Orthorhombic WHf2MoSe8 from first principles

This crystal was modelled from WMo3Se8 (Pmm2; itself made from MoSe2 by substitution) by replacing 66.7% of the Mo by Hf in an ordered pattern.

GPAW relaxed the cell in PBE+D3(BJ), with GPAW's PBE PAW data sets, plane waves to 500 eV, Gaussian smearing of 0.1 eV, D3(BJ) dispersion. That geometry also served for SCAN (VASP).

Computing times, on virtual CPUs of a shared server
Method | k-points | One run
PBE+D3(BJ) (GPAW) | 11×3×6 | 3.3 min on 6 CPUs
SCAN (VASP) | 11×3×6 | not given
One run is the wall time to compute the 12-atom cell from scratch, at fixed geometry with those k-points, plus any analysis of its bands, orbitals and charges, which differs between methods.

The density of states is a broadened average over interpolated bands, and can be 20% or more from the value at the Fermi level itself.

The crystal is orthorhombic, Pmm2 (No. 25), with a = 3.419 Å, b = 12.609 Å, c = 6.026 Å. Its sites are Se 2g (0, 0.1305, 0.183), 2h (1/2, 0.3622, 0.339), 2h (1/2, 0.1356, 0.660), 2g (0, 0.3707, 0.818); Mo 1c (1/2, 0, 0.336); Hf 1b (0, 1/2, 0.176), 1a (0, 0, 0.832); W 1d (1/2, 1/2, 0.655).

Formation energy (eV/atom): PBE+D3(BJ) gives −0.794
Volume per atom (Å³): PBE+D3(BJ) gives 21.65
Density of states within 0.4 eV of E_F (states/eV per atom): PBE+D3(BJ) gives 0.53, SCAN gives 0.46

It has no band gap in PBE+D3(BJ), and the states at the Fermi level are mainly Mo d, Se p and W d.

Its PBE+D3(BJ) energy of mixing from WMo3Se8 and WHf3Se8 in the Pmm2 structure is +54 meV/atom.